Relaxed structures: TiAl

Films of TiAl with (101) faces were cut to different thicknesses. Each has the bulk's composition, and bare surfaces. Indices refer to the conventional cell of the ordered crystal (P4/mmm). On the cubic axes of the simpler crystal in which Ti and Al aren't told apart, (101) is of the type {111}. The in-plane lattice was held at the bulk's, and all atoms relaxed.

The (101) surface of TiAl (P4/mmm), 4.6 Å film, relaxed in r2SCAN (VASP):
4
Lattice="4.9341 0 0 0 2.8153 0 0 0 15.2978" pbc="T T F"
Al 3.294 0 6.466
Ti 0.859 1.408 6.556
Ti 4.198 1.408 8.742
Al 1.764 0 8.832

The (101) surface of TiAl (P4/mmm), 4.6 Å film, relaxed in PBEsol (VASP):
4
Lattice="4.9065 0 0 0 2.7966 0 0 0 15.2978" pbc="T T F"
Al 3.267 0 6.456
Ti 0.846 1.398 6.59
Ti 4.183 1.398 8.708
Al 1.762 0 8.842

The (101) surface of TiAl (P4/mmm), 6.9 Å film, relaxed in r2SCAN (VASP):
6
Lattice="4.9341 0 0 0 2.8153 0 0 0 17.5956" pbc="T T F"
Al 3.28 0 6.429
Ti 0.831 1.408 6.567
Al 1.727 0 8.798
Ti 4.194 1.408 8.798
Ti 2.623 1.408 11.028
Al 0.174 0 11.166

The (101) surface of TiAl (P4/mmm), 6.9 Å film, relaxed in PBEsol (VASP):
6
Lattice="4.9065 0 0 0 2.7966 0 0 0 17.5956" pbc="T T F"
Al 3.258 0 6.433
Ti 0.815 1.398 6.593
Al 1.717 0 8.798
Ti 4.17 1.398 8.798
Ti 2.619 1.398 11.003
Al 0.176 0 11.162

The (101) surface of TiAl (P4/mmm), 9.2 Å film, relaxed in r2SCAN (VASP):
8
Lattice="4.9341 0 0 0 2.8153 0 0 0 19.8935" pbc="T T F"
Al 3.261 0 6.437
Ti 0.801 1.408 6.54
Al 1.718 0 8.776
Ti 4.189 1.408 8.811
Al 0.132 0 11.117
Ti 2.595 1.408 11.082
Ti 1.05 1.408 13.353
Al 3.523 0 13.456

The (101) surface of TiAl (P4/mmm), 9.2 Å film, relaxed in PBEsol (VASP):
8
Lattice="4.9065 0 0 0 2.7966 0 0 0 19.8935" pbc="T T F"
Al 3.225 0 6.444
Ti 0.776 1.398 6.579
Al 1.703 0 8.786
Ti 4.157 1.398 8.816
Al 0.137 0 11.107
Ti 2.589 1.398 11.077
Ti 1.063 1.398 13.315
Al 3.521 0 13.449

The (101) surface of TiAl (P4/mmm), 11.5 Å film, relaxed in r2SCAN (VASP):
10
Lattice="4.9341 0 0 0 2.8153 0 0 0 22.1913" pbc="T T F"
Al 3.255 0 6.426
Ti 0.806 1.408 6.544
Al 1.7 0 8.779
Ti 4.16 1.408 8.794
Al 0.123 0 11.096
Ti 2.59 1.408 11.096
Al 3.48 0 13.412
Ti 1.021 1.408 13.397
Ti 4.375 1.408 15.647
Al 1.926 0 15.766

The (101) surface of TiAl (P4/mmm), 11.5 Å film, relaxed in PBEsol (VASP):
10
Lattice="4.9065 0 0 0 2.7966 0 0 0 22.1913" pbc="T T F"
Al 3.225 0 6.434
Ti 0.787 1.398 6.591
Al 1.683 0 8.797
Ti 4.127 1.398 8.802
Al 0.123 0 11.096
Ti 2.576 1.398 11.096
Al 3.468 0 13.395
Ti 1.025 1.398 13.389
Ti 4.364 1.398 15.6
Al 1.927 0 15.757
